Mg3Ti4Al (P4/mmm)

This crystal was built from Mg3Sc4Al (P4/mmm) by replacing Sc by Ti.

Structure relaxed by r2SCAN in our DFT code. Also run on that structure: PBEsol+SOC (VASP). Relaxed separately: the hybrid HSE06 (our DFT code) and PBEsol (our DFT code).

Computing times, on virtual CPUs of a shared AMD EPYC server
Method | k-points | One run
r2SCAN (our DFT code) | 10×10×3 | 40 s on 1 CPU
PBEsol (our DFT code) | 10×10×3 | 22 s on 1 CPU
PBEsol+SOC (VASP) | 10×10×3 | not given
rSCAN (VASP) | 10×10×3 | not given
mBEEF (VASP) | 10×10×3 | not given
HSE06 (our DFT code) | 8×8×3 | 64 s on 4 CPUs
HISS (our DFT code) | 8×8×3 | 48 s on 4 CPUs
PBEsol+DMFT (w2dynamics) | 10×10×4 | not given
One run is the wall time to compute the 8-atom cell from scratch, at fixed geometry with those k-points, plus any analysis of its bands, orbitals and charges, which differs between methods. DMFT's k-points and times are for primitive cells, which can have fewer atoms, and one run covers its bands and all the iterations of its loop.

HSE06 tends to make a metal's bands too wide and its moments too large, so a GGA is often nearer to measurement. The density of states is a broadened average over interpolated bands, and can be 20% or more from the value at the Fermi level itself.

The crystal is tetragonal (P4/mmm). Its primitive cell in POSCAR format:
Mg3Ti4Al
1.0
3.2914 0 0
0 3.2914 0
0 0 13.2962
Mg Al Ti
3 1 4
Direct
0.5 0.5 0
0.5 0.5 0.2562
0.5 0.5 0.7438
0.5 0.5 0.5
0 0 0.1297
0 0 0.8703
0 0 0.3839
0 0 0.6161

Property | Method and value
Formation energy (eV/atom) | r2SCAN gives 0.104, HSE06 gives 0.125, PBEsol gives 0.138
Volume per atom (Å³) | r2SCAN gives 18.01, HSE06 gives 17.85, PBEsol gives 17.67
Bulk modulus (GPa) | PBEsol gives 83
Density of states at E_F (states/eV per atom) | r2SCAN gives 0.72, HSE06 gives 0.47, PBEsol gives 0.90, PBEsol+SOC gives 0.92
Shear modulus (GPa) | PBEsol gives 32
Highest phonon at Γ (cm⁻¹) | HSE06 gives 312, PBEsol gives 309

It has no band gap in r2SCAN, and the states at the Fermi level are mainly Ti d. It has none in HSE06 or HISS either. Dynamical mean-field theory (PBEsol+DMFT in w2dynamics; U = 3.7 eV and J = 0.57 eV on Ti d) describes the paramagnet at 600 K. Such results depend on U and J. The paramagnet is a Fermi liquid. It has a mass enhancement of 1.4 and no large unscreened d moment.

At 0 K, PBEsol finds an imaginary vibration in a supercell of 256 atoms, which may only come from too few k-points, though PBEsol in the program GPAW finds no imaginary vibration at the zone centre. In r2SCAN it is unstable against its elements.